Crystal record: HfZr2Ru3 (P4/mmm)

The starting structure is a calculated one from the Alexandria database (agm003436359).

How was it computed?
We optimised the atoms and lattice with plane-wave r2SCAN in our DFT code, keeping the symmetry. For comparison we relaxed it with PBEsol (our DFT code).

Computing times, on virtual CPUs of a shared AMD EPYC server
Method | k-points | One run
r2SCAN (our DFT code) | 12×12×4 | 56 s on 1 CPU
PBEsol (our DFT code) | 12×12×4 | 36 s on 1 CPU
MS2 (GPAW) | 12×12×4 | not given
MS1 (VASP) | 12×12×4 | not given
HSE06 (our DFT code) | 10×10×3 | 60 s on 4 CPUs
HISS (our DFT code) | 10×10×3 | 50 s on 4 CPUs
One run is the wall time to compute the 6-atom cell from scratch, at fixed geometry with those k-points, plus any analysis of its bands, orbitals and charges, which differs between methods.

The plasma energy is the unscreened one, from the bands' slopes on the Fermi surface, which was sampled on a fine grid of its own, and not on the k-mesh. It is not the plasmon's energy, which is shifted by transitions between bands. Among metals that have been measured, Drude fits to optical data mostly come within 10% of such values for simple and noble metals. They are up to about 40% lower for transition metals and their compounds, and lower still for strongly correlated ones. The mean over directions is a root mean square. Spin-orbit coupling can matter with Hf: in tests on metals with 5d elements, it lowered the plasma energy by 5% typically and 17% at most. The resistivity is only the part that phonons cause in a perfect, ordered crystal, by the Boltzmann equation with harmonic phonons and no thermal expansion. In tests, half of 74 compounds measured 1.1 to 2 times r2SCAN's value, or 1.2 to 2.1 times PBEsol's, in part from their defects. A quarter measured more, carbides often several times as much, and a few about a third less than was computed. Spin-orbit coupling is left out, and can matter with Hf: in tests with Ta, W, Re, Ir and Pt, leaving it out put the resistivity 4 to 36% low. The mean over directions is the inverse of the mean conductivity, and is near a polycrystal's value.

Where are the atoms?
The crystal is tetragonal (P4/mmm). Its primitive cell in POSCAR format:
HfZr2Ru3
1.0
3.2496 0 0
0 3.2496 0
0 0 9.7524
Zr Ru Hf
2 3 1
Direct
0 0 0.3327
0 0 0.6673
0.5 0.5 0.5
0.5 0.5 0.1646
0.5 0.5 0.8354
0 0 0

What does the calculation predict?
Property | Method and value
Formation energy (eV/atom) | r2SCAN gives −0.773, PBEsol gives −0.679
Volume per atom (Å³) | r2SCAN gives 17.16, PBEsol gives 16.76
Resistivity from phonons at 300 K (mean over directions), in μΩ cm | r2SCAN gives 6.45, PBEsol gives 6.46
Drude plasma energy (mean over directions), in eV | r2SCAN gives 4.47, PBEsol gives 4.67

It has no band gap in r2SCAN, and the states at the Fermi level are mainly Ru d and Zr d. It has none in HSE06 or HISS either.

What is known of its stability?
At 0 K, r2SCAN finds no imaginary vibration in a supercell of 192 atoms.